Relaxed structures: H2SO4

Hydrostatic pressure was applied to H2SO4. The atoms and the lattice relaxed at each pressure.

H2SO4 (C2/c), relaxed in r2SCAN+D3(BJ) (our DFT code) (doubtful):
{"group": "C2/c", "cell": {"a": 8.158, "b": 4.582, "c": 8.507, "beta": 111.75}, "sites": [["H", "8f", 0.1275, 0.1505, 0.1335], ["O", "8f", 0.0064, 0.2281, 0.108], ["O", "8f", 0.1607, 0.4055, 0.8213], ["S", "4e", 0, 0.4329, 0.25]]}

H2SO4 (C2/c), relaxed in rVV10 (our DFT code):
{"group": "C2/c", "cell": {"a": 8.277, "b": 4.609, "c": 8.592, "beta": 112.4}, "sites": [["H", "8f", 0.1278, 0.1499, 0.134], ["O", "8f", 0.0061, 0.2265, 0.1067], ["O", "8f", 0.1613, 0.4035, 0.8241], ["S", "4e", 0, 0.4343, 0.25]]}

H2SO4 (C2/c), relaxed in LDA (VASP):
{"group": "C2/c", "cell": {"a": 7.969, "b": 4.452, "c": 8.362, "beta": 113.71}, "sites": [["H", "8f", 0.1462, 0.15, 0.135], ["O", "8f", 0.0128, 0.2244, 0.1092], ["O", "8f", 0.1647, 0.3981, 0.8321], ["S", "4e", 0, 0.4281, 0.25]]}

H2SO4 (C2/c), relaxed in HSE06+D3(BJ) (our DFT code):
{"group": "C2/c", "cell": {"a": 8.121, "b": 4.706, "c": 8.66, "beta": 111.86}, "sites": [["H", "8f", 0.1337, 0.1542, 0.139], ["O", "8f", 0.0116, 0.228, 0.1133], ["O", "8f", 0.1603, 0.4181, 0.824], ["S", "4e", 0, 0.4251, 0.25]]}

H2SO4 (C2/c), at 1.5 GPa, relaxed in r2SCAN+D3(BJ) (our DFT code) (doubtful):
{"group": "C2/c", "cell": {"a": 8.095, "b": 4.421, "c": 8.339, "beta": 113.13}, "sites": [["H", "8f", 0.124, 0.1494, 0.1291], ["O", "8f", 0.0008, 0.2284, 0.1035], ["O", "8f", 0.1634, 0.3908, 0.8215], ["S", "4e", 0, 0.4404, 0.25]]}

H2SO4 (C2/c), at 1.5 GPa, relaxed in rVV10 (our DFT code):
{"group": "C2/c", "cell": {"a": 8.217, "b": 4.439, "c": 8.451, "beta": 113.9}, "sites": [["H", "8f", 0.1238, 0.149, 0.1298], ["O", "8f", 0.0001, 0.2272, 0.3975], ["O", "8f", 0.1642, 0.3876, 0.824], ["S", "4e", 0, 0.4426, 0.25]]}

H2SO4 (C2/c), at 1.5 GPa, relaxed in LDA (VASP):
{"group": "C2/c", "cell": {"a": 7.929, "b": 4.313, "c": 8.242, "beta": 114.63}, "sites": [["H", "8f", 0.1419, 0.1495, 0.1306], ["O", "8f", 0.0069, 0.2247, 0.105], ["O", "8f", 0.1668, 0.3843, 0.8303], ["S", "4e", 0, 0.435, 0.25]]}

H2SO4 (C2/c), at 1.5 GPa, relaxed in HSE06+D3(BJ) (our DFT code):
{"group": "C2/c", "cell": {"a": 8.087, "b": 4.491, "c": 8.433, "beta": 113.37}, "sites": [["H", "8f", 0.1298, 0.1534, 0.1333], ["O", "8f", 0.0057, 0.2278, 0.1078], ["O", "8f", 0.1629, 0.4005, 0.8248], ["S", "4e", 0, 0.434, 0.25]]}

H2SO4 (C2/c), at 3 GPa, relaxed in r2SCAN+D3(BJ) (our DFT code) (doubtful):
{"group": "C2/c", "cell": {"a": 8.037, "b": 4.311, "c": 8.266, "beta": 114.3}, "sites": [["H", "8f", 0.121, 0.1492, 0.1264], ["O", "8f", 0.0042, 0.2292, 0.3993], ["O", "8f", 0.1658, 0.3796, 0.821], ["S", "4e", 0, 0.4463, 0.25]]}

H2SO4 (C2/c), at 3 GPa, relaxed in rVV10 (our DFT code):
{"group": "C2/c", "cell": {"a": 8.155, "b": 4.324, "c": 8.393, "beta": 115.12}, "sites": [["H", "8f", 0.12, 0.1489, 0.127], ["O", "8f", 0.0057, 0.2284, 0.4004], ["O", "8f", 0.1668, 0.3754, 0.8228], ["S", "4e", 0, 0.4493, 0.25]]}

H2SO4 (C2/c), at 3 GPa, relaxed in LDA (VASP):
{"group": "C2/c", "cell": {"a": 7.88, "b": 4.215, "c": 8.188, "beta": 115.55}, "sites": [["H", "8f", 0.1376, 0.149, 0.1277], ["O", "8f", 0.0008, 0.2257, 0.1018], ["O", "8f", 0.1689, 0.3731, 0.8278], ["S", "4e", 0, 0.4408, 0.25]]}

H2SO4 (C2/c), at 3 GPa, relaxed in HSE06+D3(BJ) (our DFT code):
{"group": "C2/c", "cell": {"a": 8.037, "b": 4.366, "c": 8.324, "beta": 114.35}, "sites": [["H", "8f", 0.1266, 0.1527, 0.1298], ["O", "8f", 0.0009, 0.2283, 0.1044], ["O", "8f", 0.165, 0.3886, 0.8241], ["S", "4e", 0, 0.4401, 0.25]]}

H2SO4 (C2/c), at 6 GPa, relaxed in r2SCAN+D3(BJ) (our DFT code) (doubtful):
{"group": "C2/c", "cell": {"a": 7.944, "b": 4.132, "c": 8.288, "beta": 117.39}, "sites": [["H", "8f", 0.1134, 0.1535, 0.1233], ["O", "8f", 0.0163, 0.2335, 0.4034], ["O", "8f", 0.1711, 0.3573, 0.8188], ["S", "4e", 0, 0.4591, 0.25]]}

H2SO4 (C2/c), at 6 GPa, relaxed in rVV10 (our DFT code):
{"group": "C2/c", "cell": {"a": 8.065, "b": 4.133, "c": 8.411, "beta": 118.11}, "sites": [["H", "8f", 0.2361, 0.4064, 0.3762], ["O", "8f", 0.1033, 0.0988, 0.6803], ["O", "8f", 0.134, 0.4859, 0.4049], ["S", "4e", 0, 0.2841, 0.75]]}

H2SO4 (C2/c), at 6 GPa, relaxed in LDA (VASP):
{"group": "C2/c", "cell": {"a": 7.797, "b": 4.051, "c": 8.21, "beta": 118.27}, "sites": [["H", "8f", 0.2454, 0.0968, 0.6242], ["O", "8f", 0.1006, 0.1012, 0.6766], ["O", "8f", 0.1403, 0.48, 0.4031], ["S", "4e", 0, 0.2971, 0.75]]}

H2SO4 (C2/c), at 6 GPa, relaxed in HSE06+D3(BJ) (our DFT code):
{"group": "C2/c", "cell": {"a": 7.944, "b": 4.189, "c": 8.253, "beta": 116.46}, "sites": [["H", "8f", 0.1198, 0.1535, 0.1255], ["O", "8f", 0.0092, 0.2308, 0.4004], ["O", "8f", 0.1693, 0.3688, 0.8217], ["S", "4e", 0, 0.451, 0.25]]}
